Computed properties of LiGaF4 (R-3m)

This crystal was derived from LiInF4 (R-3m; itself made from CdF2 by substitution) by replacing In by Ga.

Structure relaxed by PBE in the program VASP. Also run on that structure: the hybrid HSE06@PBE (GPAW). Relaxed separately: the machine-learned potential PET-MAD-S 1.6+D3(BJ).

Computing times, on virtual CPUs of a shared server
Method | k-points | One run
PBE (VASP) | 8×8×8 | not given
r2SCAN+D3(BJ) (GPAW) | 8×8×8 | 7.1 min on 2 CPUs
HSE06@PBE (GPAW) | 5×5×5 | 4 min on 2 CPUs
PET-MAD-S 1.6+D3(BJ) | n/a | under 1 s on 1 CPU
One run is the wall time to compute the 6-atom cell from scratch, at fixed geometry with those k-points, plus any analysis of its bands, orbitals and charges, which differs between methods.

A machine-learned potential finds that this structure, once disturbed, distorts and gains at least 120 meV per atom.

data_LiGaF4
_symmetry_space_group_name_H-M 'R-3m'
_symmetry_Int_Tables_number 166
_cell_length_a 3.693
_cell_length_b 3.693
_cell_length_c 16.072
_cell_angle_alpha 90
_cell_angle_beta 90
_cell_angle_gamma 120
loop_
_atom_site_label
_atom_site_fract_x
_atom_site_fract_y
_atom_site_fract_z
Li1 0 0 0.5
F1 0 0 0.3638
F2 0 0 0.115
Ga1 0 0 0

Li has 8 F at 2.19 to 2.29 Å; Ga has 8 F at 1.85 to 2.19 Å.

Property | PBE | HSE06@PBE | PET-MAD-S 1.6+D3(BJ)
Band gap (eV) | 4.33 | 6.35 | n/a
Formation energy (eV/atom) | −2.535 | n/a | −2.841
Volume per atom (Å³) | 10.55 | n/a | 9.94
Harmonic-mean electron mass (m_e) | 0.594 | n/a | n/a
Highest TO phonon at Γ (cm⁻¹) | 537 | n/a | 593

In PBE the gap is indirect; the valence edge is mainly F p; the conduction edge is mainly Ga s and F p.

At 0 K, PBE finds it unstable, with imaginary vibration at the zone centre (down to 83i cm⁻¹).